Relaxed structures: CoNi3B2

A uniaxial stress strained CoNi3B2 along [001]. Positive strain is tensile. Indices refer to the conventional cell of the ordered crystal (Fmm2). On the tetragonal axes of the simpler crystal in which Co and Ni aren't told apart, [001] is of the type <110>. The atoms and the rest of the lattice relaxed, so that the only stress is the imposed one.

CoNi3B2 (Fmm2), -3% uniaxial strain along [001], spin-polarized, relaxed in PBE (VASP):
{"group": "Fmm2", "cell": {"a": 4.275, "b": 7.103, "c": 6.832}, "sites": [["B", "8b", 0.25, 0.25, 0.2484], ["Co", "4a", 0, 0, 0.6723], ["Ni", "4a", 0, 0, 0.3318], ["Ni", "8c", 0, 0.1688, 0.9996]]}

CoNi3B2 (Fmm2), -1.5% uniaxial strain along [001], spin-polarized, relaxed in PBE (VASP):
{"group": "Fmm2", "cell": {"a": 4.255, "b": 7.07, "c": 6.937}, "sites": [["B", "8b", 0.25, 0.25, 0.2482], ["Co", "4a", 0, 0, 0.6716], ["Ni", "4a", 0, 0, 0.3327], ["Ni", "8c", 0, 0.1689, 0.9996]]}

CoNi3B2 (Fmm2), +1.5% uniaxial strain along [001], spin-polarized, relaxed in PBE (VASP):
{"group": "Fmm2", "cell": {"a": 4.218, "b": 7.006, "c": 7.149}, "sites": [["B", "8b", 0.25, 0.25, 0.252], ["Co", "4a", 0, 0, 0.3296], ["Ni", "4a", 0, 0, 0.6656], ["Ni", "8c", 0, 0.1691, 0.0004]]}

CoNi3B2 (Fmm2), +3% uniaxial strain along [001], spin-polarized, relaxed in PBE (VASP):
{"group": "Fmm2", "cell": {"a": 4.201, "b": 6.976, "c": 7.254}, "sites": [["B", "8b", 0.25, 0.25, 0.2521], ["Co", "4a", 0, 0, 0.3302], ["Ni", "4a", 0, 0, 0.6648], ["Ni", "8c", 0, 0.1693, 0.0004]]}

CoNi3B2 (Fmm2), +3% uniaxial strain along [001], other dimensions held, spin-polarized, relaxed in PBE (VASP):
{"group": "Fmm2", "cell": {"a": 4.236, "b": 7.038, "c": 7.254}, "sites": [["B", "8b", 0.25, 0.25, 0.2521], ["Co", "4a", 0, 0, 0.3294], ["Ni", "4a", 0, 0, 0.6656], ["Ni", "8c", 0, 0.1696, 0.0004]]}
